Relaxed structures: TiTaSiGe

Films of TiTaSiGe with (010) faces were cut to different thicknesses. Each has the bulk's composition, and bare surfaces. Indices refer to the conventional cell of the ordered crystal (Cm). The in-plane lattice was held at the bulk's, and all atoms relaxed.

The (010) surface of TiTaSiGe (Cm), 3.6 Å film, relaxed in PBE (GPAW):
8
Lattice="7.6476 0.0001 0 -0.0547 4.7044 0 0 0 14.7858" pbc="T T F"
Si 1.837 3.792 6.301
Ge 5.719 4.624 6.421
Ti 4.153 2.354 6.584
Ta 7.257 2.388 6.688
Ta 3.461 0.036 8.098
Ti 0.357 0.002 8.202
Ge 1.922 2.271 8.365
Si 5.688 1.44 8.485

The (010) surface of TiTaSiGe (Cm), 5.4 Å film, relaxed in PBE (GPAW):
12
Lattice="7.6476 0.0001 0 -0.0547 4.7044 0 0 0 16.5716" pbc="T T F"
Ge 5.733 4.695 6.286
Si 1.858 3.728 6.36
Ti 4.095 2.459 6.607
Ta 7.297 2.493 6.791
Si 5.596 1.399 8.286
Ge 1.964 2.055 8.286
Ta 3.482 4.572 8.286
Ti 0.243 4.699 8.286
Ta 7.297 2.493 9.78
Ti 4.095 2.459 9.965
Si 1.858 3.728 10.211
Ge 5.733 4.695 10.285

The (010) surface of TiTaSiGe (Cm), 7.1 Å film, relaxed in PBE (GPAW):
16
Lattice="7.6476 0.0001 0 -0.0547 4.7044 0 0 0 18.3575" pbc="T T F"
Ge 5.743 4.688 6.334
Si 1.864 3.785 6.378
Ti 4.123 2.406 6.597
Ta 7.291 2.44 6.649
Ge 1.899 2.056 8.223
Ta 3.575 4.636 8.266
Ti 0.114 4.671 8.281
Si 5.675 1.635 8.357
Si 1.824 3.987 10
Ti 3.965 2.319 10.076
Ta 7.426 2.284 10.091
Ge 5.695 4.409 10.135
Ta 3.495 0.088 11.708
Ti 0.327 0.054 11.76
Si 5.715 1.433 11.98
Ge 1.946 2.336 12.024
